Relaxed structures: LaCo2Ge2

In LaCo2Ge2, every Co atom was replaced by Fe, Ni or Ru. Each began in the structure of LaCo2Ge2, and the atoms and the lattice relaxed within its symmetry.

LaCo2Ge2 (I4/mmm), relaxed in SCAN+rVV10 (VASP):
{"group": "I4/mmm", "cell": {"a": 3.998, "c": 10.38}, "sites": [["Co", "4d", 0, 0.5, 0.25], ["Ge", "4e", 0, 0, 0.3629], ["La", "2a", 0, 0, 0]]}

LaCo2Ge2 (I4/mmm), relaxed in optB88-vdW (CP2K):
{"group": "I4/mmm", "cell": {"a": 4.074, "c": 10.556}, "sites": [["Co", "4d", 0, 0.5, 0.25], ["Ge", "4e", 0, 0, 0.363], ["La", "2a", 0, 0, 0]]}

LaFe2Ge2 (I4/mmm), relaxed in LDA (VASP):
{"group": "I4/mmm", "cell": {"a": 4.063, "c": 9.916}, "sites": [["Fe", "4d", 0, 0.5, 0.25], ["Ge", "4e", 0, 0, 0.3594], ["La", "2a", 0, 0, 0]]}

LaRu2Ge2 (I4/mmm), relaxed in LDA (VASP):
{"group": "I4/mmm", "cell": {"a": 4.252, "c": 9.993}, "sites": [["Ge", "4e", 0, 0, 0.3655], ["La", "2a", 0, 0, 0], ["Ru", "4d", 0, 0.5, 0.25]]}

LaRu2Ge2 (I4/mmm), relaxed in SCAN+rVV10 (VASP):
{"group": "I4/mmm", "cell": {"a": 4.286, "c": 10.024}, "sites": [["Ge", "4e", 0, 0, 0.3623], ["La", "2a", 0, 0, 0], ["Ru", "4d", 0, 0.5, 0.25]]}

LaRu2Ge2 (I4/mmm), relaxed in HSE06 (our DFT code):
{"group": "I4/mmm", "cell": {"a": 4.307, "c": 10.052}, "sites": [["Ge", "4e", 0, 0, 0.3605], ["La", "2a", 0, 0, 0], ["Ru", "4d", 0, 0.5, 0.25]]}

LaRu2Ge2 (I4/mmm), relaxed in optB88-vdW (CP2K):
{"group": "I4/mmm", "cell": {"a": 4.353, "c": 10.244}, "sites": [["Ge", "4e", 0, 0, 0.3634], ["La", "2a", 0, 0, 0], ["Ru", "4d", 0, 0.5, 0.25]]}

LaRu2Ge2 (I4/mmm), held on the lattice of LaCo2Ge2, relaxed in r2SCAN (our DFT code):
{"group": "I4/mmm", "cell": {"a": 4.026, "c": 10.487}, "sites": [["Ge", "4e", 0, 0, 0.373], ["La", "2a", 0, 0, 0], ["Ru", "4d", 0, 0.5, 0.25]]}

LaRu2Ge2 (I4/mmm), held on the lattice of LaCo2Ge2, relaxed in PBEsol (our DFT code):
{"group": "I4/mmm", "cell": {"a": 4.007, "c": 10.305}, "sites": [["Ge", "4e", 0, 0, 0.3755], ["La", "2a", 0, 0, 0], ["Ru", "4d", 0, 0.5, 0.25]]}

LaRu2Ge2 (I4/mmm), held on the lattice of LaCo2Ge2, relaxed in LDA (VASP):
{"group": "I4/mmm", "cell": {"a": 3.98, "c": 10.258}, "sites": [["Ge", "4e", 0, 0, 0.3759], ["La", "2a", 0, 0, 0], ["Ru", "4d", 0, 0.5, 0.25]]}

LaRu2Ge2 (I4/mmm), held on the lattice of LaCo2Ge2, relaxed in r2SCAN+SOC (our DFT code):
{"group": "I4/mmm", "cell": {"a": 4.023, "c": 10.496}, "sites": [["Ge", "4e", 0, 0, 0.3732], ["La", "2a", 0, 0, 0], ["Ru", "4d", 0, 0.5, 0.25]]}

LaRu2Ge2 (I4/mmm), held on the lattice of LaCo2Ge2, relaxed in HSE06 (our DFT code):
{"group": "I4/mmm", "cell": {"a": 4.032, "c": 10.307}, "sites": [["Ge", "4e", 0, 0, 0.3708], ["La", "2a", 0, 0, 0], ["Ru", "4d", 0, 0.5, 0.25]]}
